Orthorhombic SrCaIrPtSn4 from first principles

SrCaIrPtSn4 was derived from Sr2IrPtSn4 (Amm2) by replacing 50% of the Sr by Ca in an ordered pattern.

How was it computed?
The geometry is from r2SCAN (our DFT code, 500 eV cutoff) under symmetry constraints. Values from the hybrid HSE06 (our DFT code) and PBEsol (our DFT code) follow a separate relaxation.

Computing times, on virtual CPUs of a shared AMD EPYC server
Method | k-points | One run
r2SCAN (our DFT code) | 5×9×9 | 3 min on 1 CPU
PBEsol (our DFT code) | 5×9×9 | 1.8 min on 1 CPU
r2SCAN+SOC (our DFT code) | 5×9×9 | 7.6 min on 8 CPUs
HSE06 (our DFT code) | 4×7×7 | 1.8 min on 6 CPUs
HISS+SOC (our DFT code) | 4×7×7 | 5.4 min on 16 CPUs
One run is the wall time to compute the 8-atom cell from scratch, at fixed geometry with those k-points, plus any analysis of its bands, orbitals and charges, which differs between methods.

HSE06 tends to make a metal's bands too wide and its moments too large, so a GGA is often nearer to measurement. The density of states is a broadened average over interpolated bands, and can be 20% or more from the value at the Fermi level itself.

Where are the atoms?
The crystal is orthorhombic (Amm2). Its primitive cell in extended XYZ format, in Å:
8
Lattice="7.6662 0 0 0 2.1834 5.6507 0 -2.1834 5.6507" pbc="T T T"
Ca 0 0 11.293
Sr 3.833 0 1.441
Sn 1.513 0 8.058
Sn 6.153 0 8.058
Sn 2.232 0 4.695
Sn 5.434 0 4.695
Ir 0 0 3.098
Pt 3.833 0 9.615

What does the calculation predict?
Property | r2SCAN | HSE06 | PBEsol
Formation energy (eV/atom) | −0.694 | −0.713 | −0.686
Volume per atom (Å³) | 23.65 | 23.47 | 23.00
Bulk modulus (GPa) | 69 | n/a | 72
Density of states within 0.4 eV of E_F (states/eV per atom) | 0.36 | 0.30 | 0.38
Shear modulus (GPa) | 34 | n/a | 35

It has no band gap in r2SCAN. It has none in HSE06 or HISS+SOC either. Local-orbital BLYP in the program SIESTA disagrees on the volume per atom, giving 25.92 Å³. The machine-learned potential SevenNet-l3i5 disagrees on the shear modulus, giving 15 GPa.

What is known of its stability?
At 0 K, PBEsol finds no imaginary vibration at the zone centre. Its r2SCAN energy of mixing from Sr2IrPtSn4 and Ca2IrPtSn4 in the Amm2 structure is +4 meV/atom.